Crystal record: Cr4Ru (R-3m)

Cr4Ru was derived from V4Ru (R-3m) by replacing V by Cr.

How was it computed?
Structure relaxed by r2SCAN in our DFT code. Relaxed separately: the hybrid HSE06 (our DFT code) and PBEsol (our DFT code).

Computing times, on virtual CPUs of a shared AMD EPYC server
Method | k-points | One run
r2SCAN (our DFT code) | 11×11×11 | 55 s on 1 CPU
PBEsol (our DFT code) | 11×11×11 | 25 s on 1 CPU
r2SCAN+rVV10 (our DFT code) | 11×11×11 | 54 s on 1 CPU
r2SCAN-L (VASP) | 11×11×11 | not given
HSE06 (our DFT code) | 9×9×9 | 25 s on 6 CPUs
HSE03+SOC (our DFT code) | 9×9×9 | 65 s on 16 CPUs
RPA@r2SCAN (VASP) | n/a | not given
One run is the wall time to compute the 5-atom cell from scratch, at fixed geometry with those k-points, plus any analysis of its bands, orbitals and charges, which differs between methods. The RPA's time for a cell covers about twenty starts of its program, on the primitive cell and several k-meshes, which count as one run.

The properties listed below are for a state with no moment on Cr. HSE06 tends to make a metal's bands too wide and its moments too large, so a GGA is often nearer to measurement. The density of states is a broadened average over interpolated bands, and can be 20% or more from the value at the Fermi level itself.

Where are the atoms?
The crystal is trigonal (R-3m). Its primitive cell in POSCAR format:
Cr4Ru
1.0
2.0285 1.1712 4.1647
-2.0285 1.1712 4.1647
0 -2.3423 4.1647
Cr Ru
4 1
Direct
0.2049 0.2049 0.2049
0.7951 0.7951 0.7951
0.4085 0.4085 0.4085
0.5915 0.5915 0.5915
0 0 0

What does the calculation predict?
Property | Method and value
Formation energy (eV/atom) | r2SCAN gives 0.286, HSE06 gives 0.913, PBEsol gives 0.089
Volume per atom (Å³) | r2SCAN gives 11.87, HSE06 gives 11.67, PBEsol gives 11.70
Bulk modulus (GPa) | r2SCAN gives 285, HSE06 gives 301, PBEsol gives 288
Density of states at E_F (states/eV per atom) | r2SCAN gives 1.01, HSE06 gives 0.70, PBEsol gives 1.06
Shear modulus (GPa) | r2SCAN gives 128, HSE06 gives 147, PBEsol gives 122

It has no band gap in r2SCAN, and the states at the Fermi level are mainly Cr d. It has none in HSE06 or HSE03+SOC either. The machine-learned potential MACE-MPA-0 disagrees on the bulk modulus, giving 196 GPa.

What has been measured?
A sample of this composition has been made, with a cell that fits Im-3m (Ramazanoglu et al., 2018).

What is known of its stability?
At 0 K, PBEsol finds no imaginary vibration at the zone centre. In r2SCAN it is unstable against its elements. The RPA's numerical error is about 5 meV per atom in a crystal with a clear gap and 15 in one without, or at times three times that, so it doesn't resolve smaller differences. Its formation energies count from magnetic elements whose own energies can be 0.1 to 0.2 eV per atom off. In RPA@r2SCAN (VASP), at the r2SCAN geometry, this crystal's formation energy from the elements is 0.075 eV/atom.